V2Fe3Sn3 (Pmmm)

V2Fe3Sn3 was built from Mn2Fe3Ga3 (Pmmm) by replacing Ga by Sn, then replacing Mn by V.

The geometry is from PBEsol (VASP, 500 eV cutoff) under symmetry constraints. Single-point runs followed with r2SCAN (VASP). Values from the machine-learned potential SevenNet-0 follow a separate relaxation.

Computing times, on virtual CPUs of a shared Intel Xeon server
Method | k-points | One run
PBEsol (VASP) | 10×10×5 | not given
r2SCAN (VASP) | 10×10×5 | not given
SevenNet-0 | n/a | under 1 s on 1 CPU
PBEsol+DMFT (w2dynamics) | 10×10×4 | 11 min on 16 CPUs
One run is the wall time to compute the 8-atom cell from scratch, at fixed geometry with those k-points, plus any analysis of its bands, orbitals and charges, which differs between methods. DMFT's k-points and times are for primitive cells, which can have fewer atoms, and one run covers its bands and all the iterations of its loop.

The density of states is a broadened average over interpolated bands, and can be 20% or more from the value at the Fermi level itself. Bulk V2Fe3Sn3 was computed with parallel spins. At its relaxed geometry under PBEsol, one antiparallel start ends within 15 meV per magnetic atom, so the true order is left open.

The crystal is orthorhombic (Pmmm). Its primitive cell in POSCAR format:
V2Fe3Sn3
1.0
3.8471 0 0
0 3.9686 0
0 0 7.9181
V Fe Sn
2 3 3
Direct
0 0 0.23
0 0 0.77
0.5 0 0
0 0.5 0
0 0.5 0.5
0.5 0 0.5
0.5 0.5 0.2223
0.5 0.5 0.7777

Property | PBEsol | SevenNet-0 | r2SCAN
Formation energy (eV/atom) | 0.146 | 0.067 | n/a
Spin moment per atom (μB) | 0.79 | n/a | 0.98
Volume per atom (Å³) | 15.11 | 15.31 | n/a
Bulk modulus (GPa) | n/a | 126 | n/a
Density of states at E_F (states/eV per atom) | 1.09 | n/a | 0.56

It has no band gap in PBEsol, and the states at the Fermi level are mainly Fe d and V d. Dynamical mean-field theory (PBEsol+DMFT in w2dynamics; U = 6.6 eV and J = 0.82 eV on Fe d; U = 4.9 eV and J = 0.64 eV on V d) describes the paramagnet at 600 K. Such results depend on U and J. The paramagnet is a metal whose quasiparticles are damped, so its mass enhancement is rough. It has a mass enhancement of 3.6 and unscreened d moments of up to 1.9 μB.

At 0 K, SevenNet-0 finds it unstable, with imaginary vibration at the zone centre (down to 101i cm⁻¹). In PBEsol it is unstable against its elements.